Gd2CoNi2Si6 (P2/m)

The starting structure is that of Er2Ni3B6 (Cmmm), with Er replaced by Gd, B replaced by Si, and the Ni on one of its sites replaced by Co.

Method
VASP relaxed the atoms and the lattice in PBE+U, with PBE PAW potentials (Si, Co, Ni_pv, Gd), a 520 eV cutoff, Gaussian smearing of 0.1 eV, U = 6 eV on Gd f and 7×4×2 k-points along the computed cell's own vectors. The spins are collinear and spin–orbit coupling is left out, so no moment has an orbital part. An atom's moment is the part within a sphere round it, so the atoms' moments needn't add up to the cell's. In a test, such moments on V to Ni lay typically 0.2 to 0.4 μB from measured ordered moments. In a test, a search of spin orders like the one below ended with antiparallel spins for three in four known antiferromagnets, and with parallel ones for seven in eight ferromagnets.

Computing times, on virtual CPUs of a shared Intel Xeon server
Method | k-points | Work | Runs | Total CPU time
PBE+U (VASP) | 7×4×2 | 1 cell of 22 atoms, relaxed | 8 | 59 h
A total includes any relaxation, mostly from another method's geometry, and further runs for band edges, spin states, other properties or references, whose cells and meshes can differ.

The relaxed crystal lies within 0.1 Å of the higher symmetry Cmmm. In a test of crystals so near a higher symmetry, about one in twenty had stopped over 1 meV per atom short of its minimum. The PBE+U formation energy is against the pure elements, each relaxed by the same method, and has no fitted corrections. In a test on known compounds, such values lay typically 0.05 eV per atom from measured enthalpies, and over 0.18 in one case of ten. It doesn't show whether the crystal is stable against other compounds.

Structure
The crystal is monoclinic (P2/m). Its 22-atom cell in extended XYZ format, in Å:
22
Lattice="0 0 3.7167 4.6521 -5.1569 0 9.2969 10.3072 0" pbc="T T T"
Si 1.102 -0.008 1.858
Si 8.198 0.004 1.858
Si 2.864 1.507 1.858
Si 6.436 -1.51 1.858
Si 2.871 -1.513 1.858
Si 6.429 1.509 1.858
Si 5.751 5.146 1.858
Si 12.847 5.158 1.858
Si 7.512 6.661 1.858
Si 11.085 3.643 1.858
Si 7.52 3.641 1.858
Si 11.078 6.663 1.858
Co 4.65 -0.002 1.858
Co 9.299 5.152 1.858
Ni 6.76 -0.002 0
Ni 2.54 -0.001 0
Ni 11.409 5.151 0
Ni 7.189 5.153 0
Gd 4.662 -2.968 0
Gd 4.638 2.965 0
Gd 9.311 2.186 0
Gd 9.287 8.118 0

Spin moments in μB, in the same order of atoms:
PBE+U: 0.00 0.00 0.01 0.01 0.00 0.00 0.00 0.00 −0.01 −0.01 0.00 0.00 −0.61 0.61 −0.04 −0.04 0.04 0.04 −6.92 −6.92 6.92 6.92

Results
Net spin moment of the 22-atom cell: PBE+U gives 0.00 μB
Formation energy: PBE+U gives −0.430 eV/atom
Volume: PBE+U gives 16.20 Å³ per atom

In PBE+U the state given has antiparallel spins that cancel, and no gap or one of under 0.1 eV. Its spins started with sizes of 2.5 μB on Co and 7 μB on Gd. The cell was doubled to hold this order. The crystal was first relaxed from a start with the spin of Gd opposed to those of the 3d metals, and two other patterns of signs were then tried at that geometry. The lower lay 7 meV per atom of Co or Gd below the first state, so it was relaxed in its turn and is the one given. The first had parallel spins, with a net moment of 29.55 μB for this cell. So small a difference leaves the true order open. The relaxation kept the symmetry of the atoms and their starting spins. Any distortions of under 0.02 Å were then averaged out. The crystal started in the space group Cmmm and ended in P2/m. That change may belong to this one state at 0 K, and need not be seen in a sample.